Relaxed structures: Nb3Ge2

Films of Nb3Ge2 with (100) faces were cut to different thicknesses. Each has the bulk's composition, and bare surfaces. The in-plane lattice was held at the bulk's, and all atoms relaxed.

Nb3Ge2 (P4/mbm), relaxed in r2SCAN+D3(BJ):
{"group": "P4/mbm", "cell": {"a": 6.82, "c": 3.543}, "sites": [["Ge", "4g", 0.1325, 0.3675, 0], ["Nb", "2a", 0, 0, 0], ["Nb", "4h", 0.1687, 0.6687, 0.5]]}

The (100) surface of Nb3Ge2 (P4/mbm), 3.4 Å film, relaxed in r2SCAN:
5
Lattice="6.8516 0 0 0 3.5636 0 0 0 15.2843" pbc="T T F"
Ge 2.719 0 6.505
Nb 4.798 1.782 6.894
Nb 0 0 7.642
Nb 2.054 1.782 8.39
Ge 4.133 0 8.78

The (100) surface of Nb3Ge2 (P4/mbm), 3.4 Å film, relaxed in PBEsol:
5
Lattice="6.8206 0 0 0 3.5241 0 0 0 15.2843" pbc="T T F"
Ge 2.703 0 6.495
Nb 4.786 1.762 6.895
Nb 0 0 7.642
Nb 2.034 1.762 8.389
Ge 4.118 0 8.789

The (100) surface of Nb3Ge2 (P4/mbm), 3.4 Å film, relaxed in r2SCAN+D3(BJ):
5
Lattice="6.82 0 0 0 3.5431 0 0 0 15.2843" pbc="T T F"
Ge 2.699 0 6.502
Nb 4.777 1.772 6.885
Nb 0 0 7.642
Nb 2.043 1.772 8.399
Ge 4.121 0 8.782

The (100) surface of Nb3Ge2 (P4/mbm), 6.8 Å film, relaxed in r2SCAN:
10
Lattice="6.8516 0 0 0 3.5636 0 0 0 18.6944" pbc="T T F"
Ge 2.522 0 6.592
Nb 4.719 1.782 6.74
Nb 6.813 0 7.603
Ge 4.256 0 8.574
Nb 2.244 1.782 8.807
Nb 5.67 1.782 9.888
Ge 0.83 0 10.12
Nb 3.387 0 11.091
Nb 1.293 1.782 11.955
Ge 5.948 0 12.102

The (100) surface of Nb3Ge2 (P4/mbm), 6.8 Å film, relaxed in PBEsol:
10
Lattice="6.8206 0 0 0 3.5241 0 0 0 18.6944" pbc="T T F"
Ge 2.513 0 6.591
Nb 4.714 1.762 6.753
Nb 6.778 0 7.618
Ge 4.231 0 8.58
Nb 2.227 1.762 8.804
Nb 5.637 1.762 9.891
Ge 0.821 0 10.114
Nb 3.367 0 11.077
Nb 1.303 1.762 11.941
Ge 5.923 0 12.103

The (100) surface of Nb3Ge2 (P4/mbm), 6.8 Å film, relaxed in r2SCAN+D3(BJ):
10
Lattice="6.82 0 0 0 3.5431 0 0 0 18.6944" pbc="T T F"
Ge 2.509 0 6.585
Nb 4.705 1.772 6.733
Nb 6.786 0 7.607
Ge 4.234 0 8.57
Nb 2.226 1.772 8.798
Nb 5.636 1.772 9.896
Ge 0.824 0 10.125
Nb 3.376 0 11.088
Nb 1.295 1.772 11.962
Ge 5.919 0 12.11

The (100) surface of Nb3Ge2 (P4/mbm), 10.2 Å film, relaxed in r2SCAN:
15
Lattice="6.8516 0 0 0 3.5636 0 0 0 22.1044" pbc="T T F"
Ge 2.559 0 6.577
Nb 4.808 1.782 6.72
Nb 0.022 0 7.602
Ge 4.32 0 8.529
Nb 2.313 1.782 8.826
Nb 5.699 1.782 9.91
Ge 0.896 0 10.131
Nb 3.426 0 11.052
Ge 5.956 0 11.973
Nb 1.153 1.782 12.195
Nb 4.538 1.782 13.278
Ge 2.531 0 13.576
Nb 6.829 0 14.502
Nb 2.044 1.782 15.384
Ge 4.292 0 15.528

The (100) surface of Nb3Ge2 (P4/mbm), 10.2 Å film, relaxed in PBEsol:
15
Lattice="6.8206 0 0 0 3.5241 0 0 0 22.1044" pbc="T T F"
Ge 2.553 0 6.586
Nb 4.804 1.762 6.743
Nb 0.019 0 7.629
Ge 4.295 0 8.546
Nb 2.298 1.762 8.829
Nb 5.676 1.762 9.909
Ge 0.897 0 10.138
Nb 3.41 0 11.052
Ge 5.923 0 11.967
Nb 1.145 1.762 12.195
Nb 4.523 1.762 13.275
Ge 2.526 0 13.558
Nb 6.801 0 14.475
Nb 2.016 1.762 15.361
Ge 4.268 0 15.519

The (100) surface of Nb3Ge2 (P4/mbm), 10.2 Å film, relaxed in r2SCAN+D3(BJ):
15
Lattice="6.82 0 0 0 3.5431 0 0 0 22.1044" pbc="T T F"
Ge 2.545 0 6.577
Nb 4.788 1.772 6.72
Nb 0.025 0 7.609
Ge 4.297 0 8.532
Nb 2.295 1.772 8.827
Nb 5.667 1.772 9.915
Ge 0.889 0 10.134
Nb 3.41 0 11.052
Ge 5.931 0 11.971
Nb 1.153 1.772 12.189
Nb 4.525 1.772 13.278
Ge 2.523 0 13.573
Nb 6.795 0 14.496
Nb 2.032 1.772 15.384
Ge 4.275 0 15.527

The (100) surface of Nb3Ge2 (P4/mbm), 13.6 Å film, relaxed in r2SCAN:
20
Lattice="6.8516 0 0 0 3.5636 0 0 0 25.5144" pbc="T T F"
Ge 2.527 0 6.582
Nb 4.783 1.782 6.71
Nb 6.837 0 7.588
Ge 4.292 0 8.515
Nb 2.294 1.782 8.848
Nb 5.657 1.782 9.907
Ge 0.856 0 10.112
Nb 3.392 0 11.037
Ge 5.918 0 11.951
Nb 1.128 1.782 12.195
Nb 4.554 1.782 13.32
Ge 2.492 0 13.563
Nb 6.818 0 14.477
Ge 4.282 0 15.403
Nb 2.231 1.782 15.607
Nb 5.72 1.782 16.667
Ge 0.866 0 16.999
Nb 3.411 0 17.927
Nb 1.357 1.782 18.804
Ge 5.953 0 18.932

The (100) surface of Nb3Ge2 (P4/mbm), 13.6 Å film, relaxed in PBEsol:
20
Lattice="6.8206 0 0 0 3.5241 0 0 0 25.5144" pbc="T T F"
Ge 2.521 0 6.597
Nb 4.776 1.762 6.743
Nb 6.803 0 7.623
Ge 4.266 0 8.543
Nb 2.277 1.762 8.853
Nb 5.634 1.762 9.916
Ge 0.858 0 10.126
Nb 3.376 0 11.048
Ge 5.886 0 11.957
Nb 1.118 1.762 12.196
Nb 4.528 1.762 13.318
Ge 2.476 0 13.558
Nb 6.786 0 14.466
Ge 4.268 0 15.389
Nb 2.224 1.762 15.598
Nb 5.687 1.762 16.662
Ge 0.855 0 16.971
Nb 3.393 0 17.891
Nb 1.365 1.762 18.772
Ge 5.931 0 18.917

The (100) surface of Nb3Ge2 (P4/mbm), 13.6 Å film, relaxed in r2SCAN+D3(BJ):
20
Lattice="6.82 0 0 0 3.5431 0 0 0 25.5144" pbc="T T F"
Ge 2.516 0 6.588
Nb 4.765 1.772 6.718
Nb 6.811 0 7.602
Ge 4.27 0 8.525
Nb 2.275 1.772 8.853
Nb 5.627 1.772 9.919
Ge 0.851 0 10.123
Nb 3.377 0 11.042
Ge 5.893 0 11.955
Nb 1.126 1.772 12.196
Nb 4.536 1.772 13.319
Ge 2.483 0 13.559
Nb 6.787 0 14.473
Ge 4.261 0 15.392
Nb 2.217 1.772 15.595
Nb 5.685 1.772 16.662
Ge 0.86 0 16.989
Nb 3.401 0 17.913
Nb 1.355 1.772 18.797
Ge 5.926 0 18.926
